Crystal record: Ti3Mo5 (Cmmm)

This crystal was modelled from Ta3Mo5 (Cmmm) by replacing Ta by Ti.

The geometry is from r2SCAN (500 eV cutoff) under symmetry constraints. Values from the hybrid HSE06 and PBEsol follow a separate relaxation.

Computing times, on virtual CPUs of a shared AMD EPYC server
Method | k-points | One run
r2SCAN | 8×8×9 | 85 s on 1 CPU
PBEsol | 8×8×9 | 43 s on 1 CPU
r2SCAN+SOC | 8×8×9 | 2.3 min on 2 CPUs
HSE06 | 7×7×7 | 60 s on 6 CPUs
One run is the wall time to compute the 8-atom cell from scratch, at fixed geometry with those k-points, plus any analysis of its bands, orbitals and charges, which differs between methods.

The resistivity is only the part that phonons cause in a perfect, ordered crystal, by the Boltzmann equation with harmonic phonons and no thermal expansion. In tests, half of 74 compounds measured 1.1 to 2 times r2SCAN's value, or 1.2 to 2.1 times PBEsol's, in part from their defects. A quarter measured more, carbides often several times as much, and a few about a third less than was computed. With a mean free path under about 3 nm a real metal's resistivity begins to saturate. That is left out, and may be why PBEsol puts titanium's and vanadium's about 25% high. Vanadium's is 60% high in r2SCAN, which makes its coupling too strong. The mean over directions is the inverse of the mean conductivity, and is near a polycrystal's value. HSE06 tends to make a metal's bands too wide and its moments too large, so a GGA is often nearer to measurement.

The crystal is orthorhombic (Cmmm). Its primitive cell in POSCAR format:
Ti3Mo5
1.0
3.1569 -4.3679 0
3.1569 4.3679 0
0 0 4.5299
Mo Ti
5 3
Direct
0.5 0.5 0
0 0.5 0
0.5 0 0
0.256 0.256 0.5
0.744 0.744 0.5
0 0 0
0.7533 0.2467 0.5
0.2467 0.7533 0.5

Property | Method and value
Formation energy (eV/atom) | r2SCAN gives −0.069, HSE06 gives −0.013, PBEsol gives −0.094
Volume per atom (Å³) | r2SCAN gives 15.62, HSE06 gives 15.46, PBEsol gives 15.24
Resistivity from phonons at 300 K (mean over directions), in μΩ cm | r2SCAN gives 26.41, PBEsol gives 21.34
Bulk modulus (GPa) | PBEsol gives 209

It has no band gap in r2SCAN, and the states at the Fermi level are mainly Mo d and Ti d. It has none in HSE06 either.

At 0 K, r2SCAN finds no imaginary vibration in a supercell of 96 atoms.